Relaxed structures: MgBeSn2As4

In MgBeSn2As4, one Mg atom in 4 was replaced by Sr or Ag. All runs used one cell of 32 atoms, in which the atoms and the lattice relaxed.

Sr substituting for Mg in MgBeSn2As4 (I-4), 1 in 4, relaxed in r2SCAN:
{"group": "I-4", "cell": {"a": 8.298, "c": 23.782}, "sites": [["As", "8g", 0.0222, 0.2552, 0.8179], ["As", "8g", 0.0235, 0.7524, 0.5663], ["As", "8g", 0.027, 0.7319, 0.0761], ["As", "8g", 0.0276, 0.2459, 0.3135], ["Be", "8g", 0.2412, 0.7529, 0.6276], ["Mg", "2b", 0, 0, 0.5], ["Mg", "2c", 0, 0.5, 0.25], ["Mg", "2d", 0, 0.5, 0.75], ["Sn", "4e", 0, 0, 0.2461], ["Sn", "4f", 0, 0.5, 0.0019], ["Sn", "8g", 0.2432, 0.7537, 0.3727], ["Sr", "2a", 0, 0, 0]]}

Sr substituting for Mg in MgBeSn2As4 (I-4), 1 in 4, relaxed in PBEsol:
{"group": "I-4", "cell": {"a": 8.25, "c": 23.749}, "sites": [["As", "8g", 0.0237, 0.2557, 0.8183], ["As", "8g", 0.0249, 0.7529, 0.5666], ["As", "8g", 0.0293, 0.7329, 0.0763], ["As", "8g", 0.0305, 0.2463, 0.3138], ["Be", "8g", 0.24, 0.7524, 0.6274], ["Mg", "2b", 0, 0, 0.5], ["Mg", "2c", 0, 0.5, 0.25], ["Mg", "2d", 0, 0.5, 0.75], ["Sn", "4e", 0, 0, 0.246], ["Sn", "4f", 0, 0.5, 0.0018], ["Sn", "8g", 0.2426, 0.7535, 0.3726], ["Sr", "2a", 0, 0, 0]]}

Ag substituting for Mg in MgBeSn2As4 (I-4), 1 in 4, relaxed in r2SCAN:
{"group": "I-4", "cell": {"a": 8.174, "c": 23.671}, "sites": [["Ag", "2a", 0, 0, 0], ["As", "8g", 0.0252, 0.2529, 0.8172], ["As", "8g", 0.0254, 0.7528, 0.567], ["As", "8g", 0.026, 0.7556, 0.067], ["As", "8g", 0.0263, 0.2527, 0.3171], ["Be", "8g", 0.2486, 0.2503, 0.875], ["Mg", "2b", 0, 0, 0.5], ["Mg", "2c", 0, 0.5, 0.25], ["Mg", "2d", 0, 0.5, 0.75], ["Sn", "4e", 0, 0, 0.2499], ["Sn", "4f", 0, 0.5, 0.5002], ["Sn", "8g", 0.2492, 0.2502, 0.1248]]}

Ag substituting for Mg in MgBeSn2As4 (I-4), 1 in 4, relaxed in PBEsol:
{"group": "I-4", "cell": {"a": 8.131, "c": 23.621}, "sites": [["Ag", "2a", 0, 0, 0], ["As", "8g", 0.027, 0.253, 0.8175], ["As", "8g", 0.0273, 0.7532, 0.5674], ["As", "8g", 0.0275, 0.758, 0.0666], ["As", "8g", 0.0286, 0.2536, 0.3177], ["Be", "8g", 0.2482, 0.2495, 0.8753], ["Mg", "2b", 0, 0, 0.5], ["Mg", "2c", 0, 0.5, 0.25], ["Mg", "2d", 0, 0.5, 0.75], ["Sn", "4e", 0, 0, 0.2502], ["Sn", "4f", 0, 0.5, 0.5002], ["Sn", "8g", 0.2488, 0.2503, 0.1247]]}
